Relaxed structures: BaRh2GeP

Films of BaRh2GeP with (100) faces were cut to different thicknesses. Each has the bulk's composition, and bare surfaces. The in-plane lattice was held at the bulk's, and all atoms relaxed.

BaRh2GeP (I4mm), relaxed in r2SCAN:
{"group": "I4mm", "cell": {"a": 4.014, "c": 12.938}, "sites": [["Ba", "2a", 0, 0, 0.9996], ["Ge", "2a", 0, 0, 0.6537], ["P", "2a", 0, 0, 0.3517], ["Rh", "4b", 0, 0.5, 0.263]]}

BaRh2GeP (I4mm), relaxed in r2SCAN+D3(BJ)-ATM+SOC:
{"group": "I4mm", "cell": {"a": 4.002, "c": 12.845}, "sites": [["Ba", "2a", 0, 0, 0.9999], ["Ge", "2a", 0, 0, 0.6527], ["P", "2a", 0, 0, 0.3525], ["Rh", "4b", 0, 0.5, 0.2629]]}

The (100) surface of BaRh2GeP (I4mm), 4.0 Å film, relaxed in r2SCAN:
10
Lattice="4.0139 0 0 0 12.9379 0 0 0 14.9943" pbc="T T F"
Ge 2.007 10.532 5.495
Rh 0 9.426 5.999
P 2.007 2.394 6.796
Rh 0 3.315 7.195
Ba 0 12.748 7.396
Ba 2.007 6.279 7.598
Rh 2.007 9.783 7.799
P 0 8.863 8.198
Rh 2.007 2.957 8.995
Ge 0 4.063 9.499

The (100) surface of BaRh2GeP (I4mm), 4.0 Å film, relaxed in PBEsol:
10
Lattice="3.9868 0 0 0 12.6575 0 0 0 14.9943" pbc="T T F"
Ge 1.993 10.349 5.497
Rh 0 9.231 6.009
P 1.993 2.31 6.798
Rh 0 3.243 7.191
Ba 1.993 6.118 7.534
Ba 0 12.447 7.46
Rh 1.993 9.572 7.804
P 0 8.639 8.196
Rh 1.993 2.903 8.985
Ge 0 4.02 9.498

The (100) surface of BaRh2GeP (I4mm), 6.0 Å film, relaxed in r2SCAN:
15
Lattice="4.0139 0 0 0 12.9379 0 0 0 16.9885" pbc="T T F"
Ba 2.007 6.207 5.768
P 2.007 2.77 6.382
Ge 2.007 10.006 6.364
Rh 0 3.732 6.578
Rh 0 8.809 6.6
Ba 0 0.988 8.494
Rh 2.007 3.849 8.494
Ge 0 5.177 8.494
P 0 7.607 8.494
Rh 2.007 8.698 8.494
Rh 0 3.732 10.41
Rh 0 8.809 10.389
P 2.007 2.77 10.606
Ge 2.007 10.006 10.625
Ba 2.007 6.207 11.22

The (100) surface of BaRh2GeP (I4mm), 6.0 Å film, relaxed in PBEsol:
15
Lattice="3.9868 0 0 0 12.6575 0 0 0 16.9885" pbc="T T F"
Ba 1.993 6.086 5.845
P 1.993 2.628 6.392
Ge 1.993 9.883 6.373
Rh 0 3.606 6.581
Rh 0 8.666 6.601
Ba 0 0.895 8.494
Rh 1.993 3.706 8.494
Ge 0 5.052 8.494
P 0 7.471 8.494
Rh 1.993 8.564 8.494
Rh 0 3.606 10.408
Rh 0 8.666 10.387
P 1.993 2.628 10.597
Ge 1.993 9.883 10.615
Ba 1.993 6.086 11.144

The (100) surface of BaRh2GeP (I4mm), 8.0 Å film, relaxed in r2SCAN:
20
Lattice="4.0139 0 0 0 12.9379 0 0 0 18.9828" pbc="T T F"
Ge 2.007 10.354 6.039
Rh 0 9.115 6.374
Ba 2.007 6.108 6.527
P 2.007 2.638 6.578
Rh 0 3.56 6.986
Ba 0 0.225 7.796
Rh 2.007 9.293 8.239
P 0 8.181 8.449
Rh 2.007 3.28 8.854
Ge 0 4.666 9.142
Ge 2.007 11.135 9.84
Rh 0 9.749 10.129
P 2.007 1.712 10.534
Rh 0 2.824 10.743
Ba 2.007 6.694 11.186
Rh 2.007 10.029 11.996
P 0 9.107 12.405
Ba 0 12.577 12.456
Rh 2.007 2.646 12.608
Ge 0 3.885 12.944

The (100) surface of BaRh2GeP (I4mm), 8.0 Å film, relaxed in PBEsol:
20
Lattice="3.9868 0 0 0 12.6575 0 0 0 18.9828" pbc="T T F"
Ge 1.993 10.09 6.156
P 1.993 2.587 6.501
Ba 1.993 6.03 6.457
Rh 0 8.841 6.525
Rh 0 3.534 6.9
Ba 0 0.231 7.802
Rh 1.993 9.048 8.382
P 0 7.94 8.61
Rh 1.993 3.241 8.755
Ge 0 4.634 9.067
Ge 1.993 10.962 9.916
Rh 0 9.57 10.228
P 1.993 1.612 10.372
Rh 0 2.72 10.601
Ba 1.993 6.56 11.181
Rh 1.993 9.863 12.083
Rh 1.993 2.512 12.458
P 0 8.916 12.482
Ba 0 12.359 12.526
Ge 0 3.762 12.827

The (100) surface of BaRh2GeP (I4mm), 8.0 Å film, relaxed in r2SCAN+D3(BJ)-ATM+SOC:
20
Lattice="4.0023 0 0 0 12.8446 0 0 0 18.9828" pbc="T T F"
Ge 2.001 10.292 6.086
Rh 0 9.041 6.421
P 2.001 2.608 6.545
Ba 2.001 6.087 6.502
Rh 0 3.542 6.948
Ba 0 0.2 7.791
Rh 2.001 9.22 8.287
P 0 8.107 8.496
Rh 2.001 3.261 8.815
Ge 0 4.65 9.105
Ge 2.001 11.072 9.878
Rh 0 9.683 10.167
P 2.001 1.685 10.486
Rh 0 2.798 10.696
Ba 2.001 6.622 11.192
Rh 2.001 9.964 12.034
P 0 9.03 12.438
Ba 0 12.509 12.481
Rh 2.001 2.619 12.562
Ge 0 3.869 12.897
